Monoclinic Ti6GaAl5 from first principles

The starting structure is that of TiAl (P4/mmm), with 1/6 of the Al replaced by Ga in one ordered arrangement.

Structure relaxed by PBEsol in a DFT program. Also run on that structure: r2SCAN+SOC. Relaxed separately: the machine-learned potential PET-MAD-S 1.6.

Computing times, on virtual CPUs of a shared Intel Xeon (Granite Rapids) server
Method | k-points | One run
PBEsol | 6×6×5 | 69 s on 1 CPU
r2SCAN+SOC | 6×6×5 | 8.6 min on 2 CPUs
PET-MAD-S 1.6 | n/a | under 1 s on 1 CPU
One run is the wall time to compute the 12-atom cell from scratch, at fixed geometry with those k-points, plus any analysis of its bands, orbitals and charges, which differs between methods.

The density of states is a broadened average over interpolated bands, and can be 20% or more from the value at the Fermi level itself.

{"space_group": "C2/m (No. 12)", "abc_angstrom": [7.901, 8.036, 6.237], "angles": [90, 108.41, 90], "sites": [["Al", "4i", 0.1675, 0, 0.1665], ["Al", "2d", 0, 0.5, 0.5], ["Al", "4i", 0.6657, 0, 0.1662], ["Ti", "8j", 0.4168, 0.2505, 0.1671], ["Ti", "4f", 0.25, 0.25, 0.5], ["Ga", "2c", 0, 0, 0.5]]}

Formation energy (eV/atom): PBEsol gives −0.433, PET-MAD-S 1.6 gives −0.479
Volume per atom (Å³): PBEsol gives 15.66, PET-MAD-S 1.6 gives 15.99
Bulk modulus (GPa): PBEsol gives 122, PET-MAD-S 1.6 gives 114
Density of states within 0.4 eV of E_F (states/eV per atom): PBEsol gives 0.86, r2SCAN+SOC gives 0.76
Shear modulus (GPa): PBEsol gives 72, PET-MAD-S 1.6 gives 72
Highest phonon at Γ (cm⁻¹): PBEsol gives 340, PET-MAD-S 1.6 gives 342

It has no band gap in PBEsol, and the states at the Fermi level are mainly Ti d.

At 0 K, PBEsol finds no imaginary vibration at the zone centre.